Relaxed structures from a DFT study of Si on Se's site in CdSe (P63mc)

They can include metastable forms and reference structures, such as a clean host or a free molecule. Learned potentials proposed many of the starting structures, and made any amorphous part.

A periodic cell (Cd24Se23Si, charge +2, atomic moments summing to 1 μB), relaxed in r2SCAN+rVV10:
48
Lattice="8.6326 0 -7.0431 -4.3163 7.476 -7.0431 4.3163 7.476 7.0431" pbc="T T T"
Cd 2.408 8.262 -10.293
Se 4.341 5.018 -7.933
Se 6.447 8.784 -7.945
Se 2.184 8.642 -7.781
Cd 8.488 2.524 -7.113
Cd 6.479 6.286 -7.072
Cd 6.492 13.652 -7.129
Cd 2.166 6.121 -6.957
Cd 4.301 10.011 -7.009
Si 7.411 2.904 -4.681
Se 5.085 2.719 -4.567
Se 0.102 9.986 -4.494
Se 6.501 13.528 -4.488
Se -2.147 6.198 -4.431
Se 6.513 6.462 -4.446
Se 4.343 9.983 -4.39
Se 8.706 9.969 -4.443
Se 2.173 6.163 -4.343
Cd -0.002 4.922 -3.52
Cd 8.557 5.061 -3.541
Cd 4.44 5.155 -3.521
Cd 2.227 8.684 -3.546
Cd 6.54 8.89 -3.454
Cd 0.052 12.438 -3.532
Cd 4.317 12.435 -3.473
Cd 8.683 12.409 -3.511
Cd -1.668 8.496 -3.397
Se 10.799 8.619 -1.037
Se -0.012 5.013 -0.893
Se 4.353 4.992 -0.91
Se 8.623 4.968 -0.924
Se 2.151 8.689 -0.908
Se 0.035 12.443 -0.91
Se 4.317 12.465 -0.86
Se 2.097 1.296 -0.759
Se 6.517 8.764 -0.825
Cd 8.73 9.977 -0.162
Cd 4.339 2.514 -0.101
Cd 6.496 6.256 -0.052
Cd 4.297 9.951 -0.082
Cd 2.181 6.205 -0.043
Cd 0.019 9.963 -0.027
Cd 2.16 13.697 -0.026
Se 2.168 6.086 2.595
Se 6.529 6.221 2.604
Se 4.332 9.949 2.573
Cd 2.172 8.61 3.359
Cd 6.091 8.483 3.736

A periodic cell (Cd24Se23Si, charge +1, atomic moments summing to 0.5 μB), relaxed in r2SCAN+rVV10:
48
Lattice="8.6326 0 -7.0431 -4.3163 7.476 -7.0431 4.3163 7.476 7.0431" pbc="T T T"
Cd 2.406 8.777 -10.38
Si 4.937 9.677 -10.288
Se 6.084 8.95 -8.229
Se 4.257 4.98 -7.957
Se 2.11 8.751 -7.766
Cd 6.327 6.372 -7.183
Cd 8.411 10.007 -7.201
Cd 2.136 6.233 -7.002
Cd 4.282 2.543 -6.931
Cd 4.156 10.14 -6.795
Cd -2.041 8.448 -4.62
Se -2.074 5.859 -4.544
Se 6.661 6.165 -4.516
Se 8.574 9.912 -4.54
Se 2.275 6.225 -4.376
Se 0.132 9.961 -4.434
Se 6.551 13.814 -4.352
Se 4.519 2.468 -4.297
Se 4.416 9.935 -4.223
Cd 0.167 4.913 -3.57
Cd 4.483 5.022 -3.58
Cd 8.609 12.373 -3.566
Cd 6.57 8.584 -3.451
Cd 2.222 8.7 -3.452
Cd 4.42 12.474 -3.526
Cd 2.342 1.218 -3.448
Cd 8.65 4.751 -3.318
Se 10.669 8.746 -0.955
Se -0.08 5.115 -0.92
Se 4.291 5.124 -0.924
Se 4.349 12.437 -0.885
Se -0.148 12.498 -0.949
Se 2.029 8.772 -0.819
Se 6.446 8.798 -0.817
Se 2.177 1.234 -0.721
Cd -0.065 2.54 -0.699
Se 8.521 5.131 -0.677
Cd 2.103 13.52 -0.141
Cd 4.344 2.686 -0.024
Cd 2.111 6.266 0.016
Cd 10.742 6.306 0.066
Cd 4.239 9.97 0.055
Cd 6.367 6.363 0.154
Se 2.056 6.143 2.645
Se 4.413 9.841 2.734
Se 6.501 6.204 2.777
Cd 2.1 8.672 3.398
Cd 4.256 4.979 3.456

A periodic cell (Cd48Se47Si, charge +2), relaxed in r2SCAN+rVV10:
96
Lattice="0 0 14.0861 12.9489 7.476 0 0 14.9521 0" pbc="T T T"
Cd 12.524 10.303 0.009
Cd 2.099 6.196 0.109
Si 11.412 11.176 2.204
Se 10.738 13.527 2.3
Se 6.55 6.159 2.623
Se 0.072 9.89 2.61
Se 4.306 9.914 2.616
Se 9.22 10.189 2.551
Se 2.1 13.66 2.608
Se 6.327 13.694 2.599
Se 8.732 17.257 2.611
Se 4.386 17.481 2.594
Se 10.832 21.038 2.568
Se 1.965 5.999 2.751
Cd 4.297 5.022 3.501
Cd 2.171 8.537 3.478
Cd 8.505 12.679 3.537
Cd 10.939 16.061 3.497
Cd 6.508 16.179 3.517
Cd 8.682 19.748 3.488
Cd 6.246 8.528 3.619
Cd 0.015 12.348 3.591
Cd 4.225 12.378 3.562
Cd 2.662 15.923 3.688
Cd 10.501 8.273 3.839
Cd 0.018 4.471 4.013
Se 4.425 4.964 6.144
Se 2.254 8.748 6.112
Se 8.659 12.483 6.129
Se 10.838 16.182 6.116
Se 8.68 19.936 6.118
Se 6.528 8.732 6.176
Se 0.075 12.433 6.204
Se 4.327 12.485 6.186
Se 2.197 16.217 6.201
Se 6.481 16.212 6.153
Se 10.863 8.682 6.321
Se 0.112 5.075 6.486
Cd 0.073 9.908 7.025
Cd 8.673 10.005 7.033
Cd 6.495 13.729 7.038
Cd 8.667 17.44 6.988
Cd 0.08 2.525 7.131
Cd 6.548 6.219 7.08
Cd 2.394 6.321 7.076
Cd 4.362 10.001 7.09
Cd 2.192 13.721 7.142
Cd 10.766 13.74 7.089
Cd 4.363 17.465 7.133
Cd 10.844 21.063 7.103
Se 8.617 17.477 9.626
Se 2.252 6.286 9.684
Se 6.484 6.273 9.709
Se 0.058 9.988 9.658
Se 4.322 10.009 9.719
Se 8.617 9.992 9.655
Se 12.946 9.978 9.724
Se 6.458 13.742 9.665
Se 10.737 13.766 9.703
Se 10.796 21.136 9.716
Se 4.27 2.508 9.763
Se 2.153 13.814 9.768
Cd 0.028 5.063 10.339
Cd 10.769 8.706 10.458
Cd 8.587 12.473 10.532
Cd 6.481 16.235 10.53
Cd 10.807 16.29 10.482
Cd 4.35 5.005 10.615
Cd 8.612 4.983 10.577
Cd 2.176 8.738 10.612
Cd 6.479 8.766 10.594
Cd 0.035 12.466 10.575
Cd 4.307 12.51 10.553
Cd 2.114 1.323 10.774
Se 0.014 5.164 12.968
Se 10.742 8.628 13.087
Se 10.734 16.347 13.124
Se 8.553 4.975 13.219
Se 6.41 8.773 13.249
Se 0.019 12.444 13.215
Se 8.569 12.431 13.169
Se 4.225 12.544 13.203
Se 6.379 16.198 13.178
Se 4.266 5.007 13.256
Se 2.155 8.678 13.253
Se 1.86 1.456 13.415
Cd 10.745 13.815 13.697
Cd 4.21 2.488 14.017
Cd 0.003 9.945 14.045
Cd 8.648 9.91 13.959
Cd 4.235 10.058 14.041
Cd 6.437 13.707 14.026
Cd 2.089 13.862 14.024
Cd 10.767 21.112 13.969
Cd 6.419 6.269 14.051
Cd 8.525 17.432 14.052

A periodic cell (Cd48Se47Si, charge +4), relaxed in r2SCAN+rVV10:
96
Lattice="0 0 14.0861 12.9489 7.476 0 0 14.9521 0" pbc="T T T"
Cd 6.348 6.161 0.1
Si 2.527 3.963 1.257
Se 4.234 2.659 2.485
Se 2.264 6.078 2.479
Se 4.385 9.957 2.607
Se 8.615 10.035 2.602
Se 2.107 13.667 2.598
Se 6.428 13.745 2.636
Se 10.734 13.69 2.586
Se 12.942 17.384 2.629
Se 8.652 17.53 2.603
Se 10.823 21.157 2.603
Se 6.525 6.277 2.715
Cd 4.289 12.432 3.5
Cd 6.664 16.175 3.547
Cd 10.732 16.188 3.495
Cd 8.676 5.012 3.608
Cd 6.512 8.777 3.614
Cd 2.216 8.93 3.557
Cd 8.581 12.491 3.59
Cd 12.924 19.872 3.573
Cd 10.291 8.451 3.734
Cd 12.939 13.077 3.742
Cd 2.675 15.89 3.745
Cd 4.511 5.103 3.809
Se 2.176 8.67 6.147
Se 4.297 12.465 6.124
Se 6.45 16.239 6.145
Se 10.789 16.183 6.117
Se 0.006 5.012 6.233
Se 8.607 5.023 6.226
Se 6.488 8.691 6.228
Se 10.764 8.726 6.241
Se 8.615 12.44 6.196
Se 2.188 16.188 6.243
Se 12.906 19.936 6.182
Se 4.287 4.964 6.353
Cd 0.007 9.952 6.975
Cd 4.329 9.985 7.008
Cd 12.936 9.957 7.03
Cd 6.454 13.719 6.988
Cd 8.663 17.459 6.997
Cd 10.776 6.222 7.131
Cd 2.136 13.636 7.061
Cd 10.736 13.731 7.062
Cd 2.147 6.25 7.2
Cd 6.466 6.231 7.19
Cd 8.594 9.981 7.153
Cd 4.343 17.415 7.197
Se 4.369 9.992 9.643
Se 6.451 13.702 9.622
Se 12.928 17.441 9.611
Se 8.676 17.488 9.634
Se 0.019 2.511 9.669
Se 2.123 13.634 9.68
Se 10.719 13.718 9.682
Se 6.406 6.197 9.83
Se 2.13 6.296 9.832
Se 10.765 6.286 9.756
Se 8.66 9.924 9.774
Se 4.36 17.39 9.829
Cd 2.138 16.12 10.44
Cd 4.234 4.936 10.536
Cd 2.171 8.87 10.487
Cd 8.568 12.441 10.517
Cd 4.321 12.466 10.536
Cd 12.871 12.488 10.475
Cd 6.613 16.151 10.499
Cd 10.795 16.208 10.516
Cd 12.888 19.899 10.526
Cd 8.63 4.987 10.562
Cd 6.465 8.724 10.581
Cd 10.844 8.753 10.672
Se 2.242 9.025 13.139
Se 12.823 12.609 13.142
Se 2.225 16.026 13.115
Se 6.777 16.128 13.148
Se 8.545 5.086 13.209
Se 6.514 8.612 13.225
Se 8.582 12.375 13.167
Se 4.338 12.502 13.179
Se 10.837 16.225 13.162
Se 12.832 19.949 13.173
Se 11.004 8.852 13.341
Se 4.026 4.818 13.552
Cd 1.913 6.602 13.73
Cd 0.31 2.669 13.831
Cd 4.511 17.039 13.761
Cd 10.725 6.322 14.034
Cd 8.681 9.891 14.027
Cd 2.091 13.541 14.033
Cd 10.601 13.771 14.017
Cd 4.511 10.045 14.058
Cd 6.505 13.668 14.082
Cd 12.935 17.501 14.077
Cd 8.794 17.593 14.055

A periodic cell (Cd48Se47Si, charge +3, atomic moments summing to 0.5 μB), relaxed in r2SCAN+rVV10:
96
Lattice="0 0 14.0861 12.9489 7.476 0 0 14.9521 0" pbc="T T T"
Si 1.856 3.34 2.175
Se 4.136 2.603 2.43
Se 2.09 5.678 2.539
Se 6.525 6.312 2.6
Se 4.311 9.962 2.599
Se 8.617 10.017 2.591
Se 2.065 13.732 2.608
Se 6.392 13.67 2.592
Se 10.64 13.729 2.562
Se 12.882 17.38 2.598
Se 8.531 17.483 2.581
Se 10.8 21.106 2.589
Cd 8.613 4.984 3.543
Cd 4.224 12.466 3.496
Cd 10.665 16.225 3.496
Cd 4.557 5.028 3.649
Cd 6.473 8.791 3.559
Cd 2.136 9.046 3.624
Cd 8.534 12.458 3.586
Cd 6.609 16.05 3.576
Cd 12.92 19.866 3.552
Cd 10.297 8.419 3.694
Cd 2.158 16.058 3.742
Cd 12.71 12.978 3.825
Se 4.296 12.415 6.121
Se 10.78 16.172 6.121
Se 4.333 4.978 6.214
Se 2.154 8.673 6.169
Se 6.489 8.718 6.178
Se 10.781 8.683 6.201
Se 8.607 12.43 6.194
Se 6.444 16.19 6.156
Se 8.641 19.931 6.165
Se 12.93 19.89 6.171
Se 12.908 12.445 6.296
Se 2.164 16.154 6.293
Cd 6.428 13.678 7.023
Cd 8.637 17.431 7.013
Cd 4.331 2.499 7.099
Cd 2.169 6.203 7.088
Cd 6.514 6.24 7.077
Cd 4.324 9.945 7.061
Cd 12.926 9.912 7.082
Cd 8.629 9.951 7.119
Cd 2.152 13.594 7.07
Cd 10.7 13.732 7.109
Cd 12.925 17.402 7.054
Cd 10.797 21.131 7.114
Se 8.656 17.45 9.644
Se 0.014 2.493 9.696
Se 2.178 6.224 9.708
Se 6.505 6.237 9.695
Se 10.821 6.265 9.74
Se 0.032 9.938 9.679
Se 4.341 9.951 9.688
Se 2.168 13.664 9.684
Se 6.479 13.671 9.652
Se 10.77 13.721 9.721
Se 4.369 17.442 9.714
Se 8.714 9.928 9.75
Cd 2.186 16.172 10.442
Cd 4.354 4.997 10.535
Cd 6.506 8.727 10.545
Cd 0.005 12.425 10.534
Cd 4.331 12.442 10.547
Cd 8.624 12.432 10.544
Cd 12.938 12.471 10.501
Cd 6.536 16.15 10.502
Cd 10.8 16.224 10.544
Cd 8.66 19.928 10.524
Cd 2.19 8.715 10.569
Cd 10.868 8.728 10.716
Se 2.267 16.111 13.09
Se 4.35 5.008 13.188
Se 8.681 5.038 13.174
Se 6.57 8.729 13.191
Se 2.231 8.759 13.226
Se 8.633 12.437 13.188
Se 0.015 12.454 13.183
Se 4.34 12.455 13.191
Se 12.92 12.52 13.155
Se 6.606 16.17 13.153
Se 10.83 16.235 13.187
Se 11.047 8.827 13.382
Cd 4.429 17.413 13.774
Cd 2.159 6.259 13.894
Cd 6.517 6.243 14.03
Cd 10.838 6.275 14.016
Cd 8.75 9.946 14.009
Cd 0.049 9.978 14.026
Cd 4.429 9.978 14.03
Cd 2.174 13.66 14.034
Cd 6.492 13.696 14.027
Cd 10.748 13.748 13.977
Cd 8.697 17.512 14.012
Cd 0.342 2.622 14.076

A periodic cell (Cd48Se47Si, charge -2), relaxed in r2SCAN+rVV10:
96
Lattice="0 0 14.0861 12.9489 7.476 0 0 14.9521 0" pbc="T T T"
Cd 4.253 2.456 0.044
Cd 6.457 6.224 0.033
Cd 10.78 6.302 0.041
Cd 8.681 9.934 0.044
Cd 4.309 9.97 0.019
Cd 6.487 13.699 0.035
Cd 10.853 13.679 0.038
Cd 2.161 13.777 0.047
Cd 8.627 17.446 0.014
Cd 12.943 17.466 0.035
Cd 2.092 6.201 0.051
Cd 12.925 9.953 0.183
Si 0.018 2.499 2.648
Se 6.439 6.211 2.677
Se 10.73 6.245 2.676
Se 2.123 6.284 2.681
Se 8.6 9.92 2.676
Se 4.316 9.961 2.663
Se 2.229 13.691 2.678
Se 6.512 13.69 2.678
Se 10.814 13.779 2.673
Se 4.348 17.395 2.678
Se 8.629 17.456 2.658
Se 12.946 17.494 2.678
Cd 2.007 1.319 3.481
Cd 4.243 4.946 3.47
Cd 8.609 4.983 3.545
Cd 6.451 8.701 3.546
Cd 2.147 8.752 3.542
Cd 10.945 8.829 3.473
Cd 12.928 12.289 3.481
Cd 4.358 12.44 3.546
Cd 8.709 12.425 3.468
Cd 6.498 16.186 3.542
Cd 10.79 16.247 3.547
Cd 12.945 20.029 3.468
Se 4.31 4.986 6.147
Se 8.633 12.46 6.143
Se 12.947 19.942 6.143
Se 8.622 4.982 6.199
Se 2.155 8.738 6.2
Se 6.465 8.718 6.2
Se 10.757 8.707 6.184
Se 4.326 12.455 6.201
Se 12.945 12.51 6.194
Se 2.197 16.175 6.195
Se 6.483 16.196 6.199
Se 10.786 16.214 6.201
Cd 0.006 2.498 6.937
Cd 10.8 6.237 7.044
Cd 8.64 9.976 7.048
Cd 10.782 13.702 7.05
Cd 4.311 2.503 7.053
Cd 2.16 6.228 7.057
Cd 6.454 6.221 7.061
Cd 4.315 9.969 7.078
Cd 2.149 13.705 7.053
Cd 6.493 13.699 7.059
Cd 8.629 17.448 7.083
Cd 12.946 17.47 7.061
Se -0.001 2.496 9.616
Se 4.333 2.511 9.701
Se 2.177 6.244 9.703
Se 6.465 6.229 9.714
Se 4.312 9.97 9.729
Se 8.606 9.987 9.694
Se 2.152 13.68 9.699
Se 6.476 13.704 9.713
Se 10.763 13.719 9.698
Se 8.628 17.447 9.73
Se 12.945 17.455 9.714
Se 10.791 21.158 9.692
Cd 2.15 1.248 10.513
Cd 10.79 8.727 10.499
Cd 12.943 12.457 10.518
Cd 4.309 4.986 10.627
Cd 8.629 4.995 10.601
Cd 2.147 8.724 10.605
Cd 6.474 8.72 10.603
Cd 4.314 12.467 10.605
Cd 8.632 12.46 10.623
Cd 6.464 16.195 10.603
Cd 10.793 16.197 10.601
Cd 12.943 19.944 10.625
Se 2.136 1.256 13.137
Se 10.79 8.73 13.123
Se 12.947 12.437 13.14
Se 8.631 4.995 13.24
Se 2.144 8.718 13.245
Se 6.476 8.723 13.243
Se 4.312 12.469 13.244
Se 6.461 16.197 13.242
Se 10.793 16.196 13.24
Se 4.291 4.975 13.263
Se 8.652 12.451 13.26
Se 12.945 19.966 13.262

A periodic cell (Cd48Se47Si, atomic moments summing to 1 μB), relaxed in r2SCAN+rVV10:
96
Lattice="0 0 14.0861 12.9489 7.476 0 0 14.9521 0" pbc="T T T"
Cd 2.126 6.198 0.04
Cd 6.479 6.215 0.009
Cd 10.797 6.256 0.027
Cd 4.34 9.934 0.005
Cd 0.014 9.968 0.01
Cd 10.833 13.667 0.006
Cd 8.669 17.429 0.006
Cd 0.184 2.356 0.065
Se 8.58 9.99 2.646
Si 12.932 9.977 2.63
Se 2.177 13.645 2.613
Se 6.451 13.724 2.636
Se 4.36 17.462 2.624
Se 2.033 6.154 2.687
Se 6.451 6.224 2.655
Se 10.802 6.354 2.676
Se 4.285 9.93 2.652
Se -0.001 9.987 2.656
Se 10.749 13.755 2.654
Se 8.648 17.493 2.651
Cd 2.167 16.177 3.317
Cd 4.259 5.007 3.51
Cd 8.659 5.044 3.51
Cd 2.126 8.667 3.518
Cd 6.449 8.707 3.539
Cd 4.337 12.422 3.532
Cd 8.607 12.483 3.516
Cd 6.51 16.209 3.526
Cd 12.919 19.964 3.509
Cd 10.771 8.887 3.607
Cd 12.768 12.358 3.625
Cd 10.79 16.241 3.55
Se 2.133 1.264 6.026
Se 4.321 4.999 6.157
Se 8.638 4.995 6.16
Se 2.163 8.728 6.167
Se 6.48 8.728 6.184
Se 10.78 8.724 6.232
Se 4.32 12.465 6.169
Se 8.638 12.463 6.168
Se 12.943 12.492 6.248
Se 6.48 16.204 6.165
Se 10.791 16.208 6.193
Se 12.945 19.933 6.155
Cd 0.019 2.496 7.037
Cd 4.284 2.487 6.974
Cd 2.148 13.747 6.975
Cd 6.482 13.71 7.041
Cd 2.184 6.249 7.071
Cd 6.482 6.231 7.054
Cd 0.011 9.971 7.059
Cd 4.317 9.972 7.053
Cd 8.623 9.985 7.083
Cd 10.769 13.722 7.095
Cd 8.63 17.462 7.052
Cd 10.797 21.167 7.061
Se 2.162 13.683 9.627
Se 4.337 17.455 9.627
Se 0.024 2.478 9.682
Se 2.159 6.226 9.715
Se 6.481 6.221 9.7
Se 0.014 9.965 9.704
Se 4.322 9.951 9.698
Se 8.645 9.966 9.726
Se 6.486 13.705 9.686
Se 10.801 13.7 9.735
Se 8.646 17.451 9.698
Se 10.795 21.181 9.706
Cd 4.32 12.456 10.537
Cd 2.198 16.175 10.485
Cd 6.475 16.204 10.547
Cd 0.013 4.959 10.596
Cd 4.318 4.973 10.574
Cd 2.165 8.715 10.597
Cd 6.482 8.712 10.579
Cd 10.817 8.721 10.582
Cd 0.011 12.463 10.566
Cd 8.632 12.462 10.593
Cd 10.799 16.203 10.582
Cd 8.64 19.938 10.591
Se 2.283 16.122 13.121
Se 0.015 4.883 13.244
Se 4.309 4.99 13.22
Se 2.166 8.693 13.243
Se 6.512 8.706 13.224
Se 10.866 8.74 13.228
Se 4.348 12.414 13.183
Se 8.647 12.454 13.235
Se 6.518 16.191 13.192
Se 10.82 16.169 13.227
Se 8.654 19.933 13.238
Se 12.941 19.932 13.213
Cd 8.682 9.954 14.082
Cd 2.188 13.653 14.054
Cd 6.478 13.701 14.075
Cd 4.366 17.445 14.069

A periodic cell (Cd48Se47Si, charge +2), relaxed in r2SCAN+rVV10:
96
Lattice="0 0 14.0861 12.9489 7.476 0 0 14.9521 0" pbc="T T T"
Cd 12.557 10.317 0.021
Cd 2.108 6.214 0.088
Si 11.462 11.201 2.214
Se 10.745 13.538 2.286
Se 9.27 10.195 2.546
Se 4.381 2.536 2.598
Se 6.56 6.148 2.603
Se 0.075 9.881 2.599
Se 4.304 9.918 2.59
Se 2.108 13.625 2.614
Se 6.348 13.686 2.604
Se 8.716 17.256 2.622
Se 10.825 21.024 2.571
Se 1.992 6.011 2.739
Cd 4.311 5.035 3.51
Cd 2.183 8.541 3.471
Cd 8.537 12.666 3.526
Cd 10.938 16.085 3.496
Cd 6.489 16.178 3.522
Cd 8.679 19.739 3.491
Cd 0.006 12.327 3.585
Cd 4.253 12.371 3.565
Cd 6.127 8.458 3.674
Cd 2.696 15.887 3.679
Cd 10.469 8.254 3.836
Cd 0.038 4.525 4.03
Se 4.422 4.972 6.148
Se 2.244 8.76 6.104
Se 8.668 12.498 6.124
Se 10.828 16.203 6.11
Se 8.682 19.945 6.117
Se 2.191 1.266 6.193
Se 6.537 8.745 6.205
Se 0.054 12.445 6.198
Se 4.319 12.496 6.188
Se 6.467 16.21 6.155
Se 10.865 8.682 6.314
Se 0.113 5.083 6.52
Cd 0.064 9.931 7.024
Cd 8.698 10.027 7.027
Cd 6.497 13.727 7.037
Cd 8.644 17.448 6.983
Cd 0.073 2.526 7.136
Cd 4.345 2.514 7.133
Cd 6.553 6.223 7.076
Cd 2.394 6.339 7.084
Cd 4.351 10.017 7.073
Cd 2.171 13.729 7.134
Cd 10.762 13.771 7.09
Cd 10.832 21.079 7.125
Se 8.593 9.982 9.647
Se 8.596 17.46 9.621
Se 2.25 6.282 9.693
Se 6.482 6.252 9.709
Se 0.036 9.96 9.661
Se 4.313 9.997 9.709
Se 6.441 13.72 9.664
Se 10.732 13.762 9.709
Se 10.791 21.127 9.731
Se 4.264 2.498 9.766
Se 12.933 9.96 9.752
Se 2.142 13.804 9.763
Cd 0.028 5.052 10.329
Cd 10.735 8.703 10.454
Cd 8.585 12.466 10.52
Cd 6.466 16.205 10.53
Cd 10.775 16.285 10.505
Cd 4.345 4.994 10.618
Cd 2.175 8.738 10.614
Cd 6.458 8.733 10.586
Cd 0.039 12.433 10.558
Cd 4.286 12.489 10.558
Cd 8.611 19.915 10.572
Cd 2.112 1.312 10.776
Se 0.023 5.18 12.968
Se 10.769 8.645 13.093
Se 10.733 16.366 13.141
Se 8.569 4.978 13.215
Se 6.445 8.773 13.24
Se 8.573 12.443 13.159
Se 0.01 12.457 13.204
Se 4.235 12.548 13.204
Se 6.39 16.2 13.181
Se 4.272 5.002 13.259
Se 2.168 8.698 13.251
Se 1.874 1.442 13.425
Cd 10.746 13.828 13.683
Cd 8.679 9.93 13.947
Cd 4.215 2.477 14.018
Cd 6.431 6.265 14.026
Cd 0.012 9.967 14.036
Cd 4.275 10.056 14.01
Cd 6.444 13.712 14.036
Cd 2.087 13.845 14.034
Cd 10.767 21.138 13.979
Cd 8.519 17.447 14.077

A periodic cell (Cd48Se47Si, charge +4), relaxed in r2SCAN+rVV10:
96
Lattice="0 0 14.0861 12.9489 7.476 0 0 14.9521 0" pbc="T T T"
Cd 6.504 13.658 0.006
Cd 6.338 6.166 0.102
Si 2.53 3.959 1.263
Se 4.226 2.668 2.485
Se 2.267 6.074 2.482
Se 4.389 9.96 2.609
Se 8.624 10.03 2.607
Se 2.11 13.662 2.596
Se 6.419 13.733 2.634
Se 10.713 13.7 2.608
Se 12.937 17.402 2.632
Se 8.648 17.521 2.608
Se 10.838 21.159 2.605
Se 6.535 6.27 2.714
Cd 4.285 12.432 3.497
Cd 6.67 16.153 3.543
Cd 10.741 16.206 3.504
Cd 6.518 8.773 3.594
Cd 2.213 8.943 3.553
Cd 8.556 12.481 3.586
Cd 12.933 19.886 3.587
Cd 8.7 19.959 3.591
Cd 10.293 8.443 3.732
Cd 12.935 13.082 3.723
Cd 2.687 15.877 3.736
Cd 4.524 5.11 3.823
Se 2.163 8.689 6.142
Se 4.297 12.461 6.114
Se 6.437 16.227 6.132
Se 10.773 16.185 6.124
Se 8.616 5.019 6.21
Se 6.499 8.698 6.214
Se 10.784 8.72 6.227
Se 8.601 12.425 6.188
Se 12.937 12.494 6.216
Se 2.176 16.181 6.223
Se 12.908 19.937 6.187
Se 4.283 4.97 6.362
Cd 4.334 9.979 6.999
Cd 12.943 9.974 7.013
Cd 2.144 13.632 7.044
Cd 6.447 13.712 6.984
Cd 12.927 17.428 6.994
Cd 8.636 17.455 7.004
Cd 8.621 9.964 7.145
Cd 10.706 13.728 7.053
Cd 10.776 21.171 7.137
Cd 6.482 6.24 7.175
Cd 2.125 6.263 7.174
Cd 4.327 17.41 7.172
Se 4.379 9.995 9.638
Se 6.457 13.7 9.618
Se 12.934 17.441 9.628
Se 8.671 17.491 9.643
Se 0.014 2.505 9.652
Se 2.128 13.634 9.664
Se 10.703 13.719 9.673
Se 6.396 6.194 9.824
Se 2.108 6.299 9.813
Se 10.765 6.297 9.766
Se 8.671 9.922 9.773
Se 4.348 17.378 9.81
Cd 2.124 16.117 10.445
Cd 4.208 4.929 10.5
Cd 2.191 8.87 10.497
Cd 8.569 12.435 10.531
Cd 4.323 12.472 10.522
Cd 12.856 12.475 10.453
Cd 6.604 16.15 10.499
Cd 10.796 16.208 10.524
Cd 12.896 19.91 10.526
Cd 8.626 4.997 10.583
Cd 6.475 8.722 10.587
Cd 10.857 8.767 10.711
Se 12.81 12.614 13.122
Se 2.219 16.012 13.114
Se 8.556 5.094 13.235
Se 6.529 8.62 13.237
Se 2.241 9.036 13.155
Se 8.586 12.371 13.182
Se 4.348 12.505 13.172
Se 6.779 16.114 13.155
Se 10.834 16.211 13.175
Se 12.846 19.955 13.179
Se 11.038 8.87 13.381
Se 4.012 4.811 13.549
Cd 1.889 6.61 13.729
Cd 4.505 17.019 13.738
Cd 0.357 2.701 13.88
Cd 10.748 6.335 14.038
Cd 8.7 9.891 14.045
Cd 2.109 13.53 14.038
Cd 4.519 10.054 14.064
Cd 10.601 13.759 14.051
Cd 12.919 17.503 14.084
Cd 8.794 17.586 14.063

A periodic cell (Cd48Se47Si, charge -1, atomic moments summing to 0.5 μB), relaxed in r2SCAN+rVV10:
96
Lattice="0 0 14.0861 12.9489 7.476 0 0 14.9521 0" pbc="T T T"
Cd 2.124 6.233 0.041
Cd 6.461 6.229 0.019
Cd 10.795 6.321 0.037
Cd 8.715 9.943 0.048
Cd 0.004 9.978 0.01
Cd 4.34 9.973 0.008
Cd 6.481 13.712 0.007
Cd 10.822 13.7 0.003
Cd 4.306 17.433 0.043
Cd 8.647 17.466 0.008
Cd 0.182 2.542 0.109
Si 12.934 10.019 2.62
Se 2.188 13.568 2.619
Se 10.7 13.826 2.637
Se 2.067 6.23 2.675
Se 6.413 6.207 2.664
Se 10.751 6.289 2.684
Se 4.347 9.94 2.654
Se 8.717 9.907 2.695
Se 6.475 13.706 2.653
Se 4.211 17.377 2.678
Se 12.939 17.435 2.655
Se 8.581 17.485 2.653
Cd 12.76 12.377 3.434
Cd 1.927 16.063 3.402
Cd 4.222 4.944 3.48
Cd 8.608 5.021 3.533
Cd 2.168 8.716 3.516
Cd 6.523 8.708 3.516
Cd 8.638 12.418 3.48
Cd 6.424 16.213 3.508
Cd 12.893 19.942 3.477
Cd 4.364 12.417 3.555
Cd 10.744 16.284 3.561
Cd 11.007 8.791 3.691
Se 2.142 1.245 6.106
Se 4.312 4.997 6.143
Se 8.626 12.465 6.149
Se 12.934 12.495 6.138
Se 12.937 19.942 6.144
Se 8.621 4.993 6.189
Se 2.156 8.742 6.171
Se 6.47 8.725 6.177
Se 4.316 12.467 6.199
Se 6.471 16.204 6.163
Se 10.777 16.22 6.204
Se 10.754 8.708 6.312
Cd 0.007 2.523 7
Cd 4.288 2.497 6.985
Cd 2.147 6.234 7.012
Cd 0.003 9.987 7.05
Cd 2.137 13.731 7.02
Cd 6.484 13.717 7.048
Cd 10.786 13.704 7.036
Cd 6.459 6.235 7.061
Cd 4.316 9.968 7.057
Cd 8.598 9.998 7.082
Cd 8.611 17.458 7.069
Cd 10.793 21.15 7.088
Se 4.331 2.513 9.641
Se 0.015 2.512 9.656
Se 2.175 6.249 9.662
Se 6.465 6.235 9.711
Se 10.791 6.234 9.731
Se 0.005 9.977 9.699
Se 4.326 9.966 9.705
Se 8.635 9.98 9.727
Se 2.151 13.688 9.666
Se 6.482 13.718 9.697
Se 10.768 13.722 9.683
Se 8.623 17.46 9.714
Cd 0.004 5.012 10.512
Cd 2.175 16.201 10.484
Cd 4.301 4.981 10.59
Cd 8.625 4.999 10.598
Cd 2.16 8.725 10.581
Cd 6.483 8.725 10.601
Cd 10.818 8.745 10.575
Cd -0.001 12.464 10.6
Cd 4.319 12.467 10.557
Cd 8.632 12.468 10.606
Cd 6.455 16.21 10.582
Cd 10.789 16.209 10.57
Se 0.009 5.008 13.14
Se 2.221 16.174 13.112
Se 4.296 4.982 13.232
Se 8.65 5.019 13.241
Se 2.171 8.733 13.224
Se 6.518 8.731 13.244
Se 10.902 8.79 13.214
Se 8.641 12.448 13.244
Se 4.33 12.458 13.199
Se 6.485 16.213 13.224
Se 10.794 16.208 13.209
Se 12.929 19.954 13.238
Cd 2.165 13.721 14.067
